Crystal record: Hf2PdC (Cmcm)

This crystal was built from Hf2PdN (Cmcm) by replacing N by C.

Method
r2SCAN: meta-GGA DFT, gave the structure
HSE06: hybrid DFT, relaxed for itself
PBEsol: plane-wave DFT, relaxed for itself
SevenNet-l3i5: machine-learned potential, relaxed for itself

Computing times, on virtual CPUs of a shared AMD EPYC server
Method | k-points | One run
r2SCAN | 12×9×12 | 2.1 min on 2 CPUs
PBEsol | 12×9×12 | 2.1 min on 1 CPU
HSE06 | 10×7×10 | 56 s on 16 CPUs
SevenNet-l3i5 | n/a | under 1 s on 1 CPU
One run is the wall time to compute the 8-atom cell from scratch, at fixed geometry with those k-points, plus any analysis of its bands, orbitals and charges, which differs between methods.

The formation energy's elemental references include diamond-cubic C. HSE06 tends to make a metal's bands too wide and its moments too large, so a GGA is often nearer to measurement. The density of states is a broadened average over interpolated bands, and can be 20% or more from the value at the Fermi level itself.

Structure
data_Hf2PdC
_symmetry_space_group_name_H-M 'Cmcm'
_symmetry_Int_Tables_number 63
_cell_length_a 3.212
_cell_length_b 16.531
_cell_length_c 4.656
_cell_angle_alpha 90
_cell_angle_beta 90
_cell_angle_gamma 90
loop_
_atom_site_label
_atom_site_fract_x
_atom_site_fract_y
_atom_site_fract_z
C1 0 0.304 0.25
Pd1 0 0.5435 0.25
Hf1 0 0.0975 0.75
Hf2 0 0.7085 0.25

Properties
Formation energy (eV/atom): r2SCAN gives −0.861, HSE06 gives −0.879, PBEsol gives −0.807, SevenNet-l3i5 gives −0.814
Volume per atom (Å³): r2SCAN gives 15.45, HSE06 gives 15.50, PBEsol gives 15.14, SevenNet-l3i5 gives 15.64
Bulk modulus (GPa): SevenNet-l3i5 gives 160
Density of states at E_F (states/eV per atom): r2SCAN gives 0.52, HSE06 gives 0.38, PBEsol gives 0.56

It has no band gap in r2SCAN, and the states at the Fermi level are mainly Hf d. It has none in HSE06 either.

Stability
At 0 K, SevenNet-l3i5 finds no imaginary vibration in a supercell of 64 atoms.